Relaxed structures: SnSi4C5

In SnSi4C5, every Sn atom was replaced by Ti, Ge or Pb. Each began in the structure of SnSi4C5, and the atoms and the lattice relaxed within its symmetry.

SnSi4C5 (I-4m2), relaxed in r2SCAN (our DFT code):
{"group": "I-4m2", "cell": {"a": 3.169, "c": 22.582}, "sites": [["C", "2a", 0, 0, 0], ["C", "4e", 0, 0, 0.1876], ["C", "4e", 0, 0, 0.4054], ["Si", "4f", 0, 0.5, 0.0473], ["Si", "4f", 0, 0.5, 0.642], ["Sn", "2c", 0, 0.5, 0.25]]}

SnSi4C5 (I-4m2), relaxed in mBEEF (VASP):
{"group": "I-4m2", "cell": {"a": 3.16, "c": 22.551}, "sites": [["C", "2a", 0, 0, 0], ["C", "4e", 0, 0, 0.1873], ["C", "4e", 0, 0, 0.4055], ["Si", "4f", 0, 0.5, 0.0473], ["Si", "4f", 0, 0.5, 0.6419], ["Sn", "2c", 0, 0.5, 0.25]]}

TiSi4C5 (I-4m2), relaxed in r2SCAN (our DFT code):
{"group": "I-4m2", "cell": {"a": 3.121, "c": 22.349}, "sites": [["C", "2a", 0, 0, 0], ["C", "4e", 0, 0, 0.1929], ["C", "4e", 0, 0, 0.4035], ["Si", "4f", 0, 0.5, 0.0483], ["Si", "4f", 0, 0.5, 0.6455], ["Ti", "2c", 0, 0.5, 0.25]]}

TiSi4C5 (I-4m2), relaxed in mBEEF (VASP):
{"group": "I-4m2", "cell": {"a": 3.112, "c": 22.279}, "sites": [["C", "2a", 0, 0, 0], ["C", "4e", 0, 0, 0.1928], ["C", "4e", 0, 0, 0.4035], ["Si", "4f", 0, 0.5, 0.0483], ["Si", "4f", 0, 0.5, 0.6455], ["Ti", "2c", 0, 0.5, 0.25]]}

GeSi4C5 (I-4m2), relaxed in r2SCAN (our DFT code):
{"group": "I-4m2", "cell": {"a": 3.111, "c": 21.98}, "sites": [["C", "2a", 0, 0, 0], ["C", "4e", 0, 0, 0.1961], ["C", "4e", 0, 0, 0.4015], ["Ge", "2c", 0, 0.5, 0.25], ["Si", "4f", 0, 0.5, 0.0492], ["Si", "4f", 0, 0.5, 0.6476]]}

GeSi4C5 (I-4m2), relaxed in mBEEF (VASP):
{"group": "I-4m2", "cell": {"a": 3.1, "c": 21.918}, "sites": [["C", "2a", 0, 0, 0], ["C", "4e", 0, 0, 0.1963], ["C", "4e", 0, 0, 0.4015], ["Ge", "2c", 0, 0.5, 0.25], ["Si", "4f", 0, 0.5, 0.0493], ["Si", "4f", 0, 0.5, 0.6477]]}

PbSi4C5 (I-4m2), relaxed in r2SCAN (our DFT code):
{"group": "I-4m2", "cell": {"a": 3.191, "c": 22.903}, "sites": [["C", "2a", 0, 0, 0], ["C", "4e", 0, 0, 0.1832], ["C", "4e", 0, 0, 0.4072], ["Pb", "2c", 0, 0.5, 0.25], ["Si", "4f", 0, 0.5, 0.0464], ["Si", "4f", 0, 0.5, 0.6394]]}

PbSi4C5 (I-4m2), relaxed in mBEEF (VASP):
{"group": "I-4m2", "cell": {"a": 3.181, "c": 22.833}, "sites": [["C", "2a", 0, 0, 0], ["C", "4e", 0, 0, 0.1833], ["C", "4e", 0, 0, 0.4071], ["Pb", "2c", 0, 0.5, 0.25], ["Si", "4f", 0, 0.5, 0.0464], ["Si", "4f", 0, 0.5, 0.6395]]}

GeSi4C5 (I-4m2), held on the lattice of SnSi4C5, relaxed in r2SCAN (our DFT code):
{"group": "I-4m2", "cell": {"a": 3.169, "c": 22.582}, "sites": [["C", "2a", 0, 0, 0], ["C", "4e", 0, 0, 0.1961], ["C", "4e", 0, 0, 0.4015], ["Ge", "2c", 0, 0.5, 0.25], ["Si", "4f", 0, 0.5, 0.0492], ["Si", "4f", 0, 0.5, 0.6477]]}

GeSi4C5 (I-4m2), held on the lattice of SnSi4C5, relaxed in mBEEF (VASP):
{"group": "I-4m2", "cell": {"a": 3.16, "c": 22.551}, "sites": [["C", "2a", 0, 0, 0], ["C", "4e", 0, 0, 0.1963], ["C", "4e", 0, 0, 0.4014], ["Ge", "2c", 0, 0.5, 0.25], ["Si", "4f", 0, 0.5, 0.0493], ["Si", "4f", 0, 0.5, 0.6478]]}
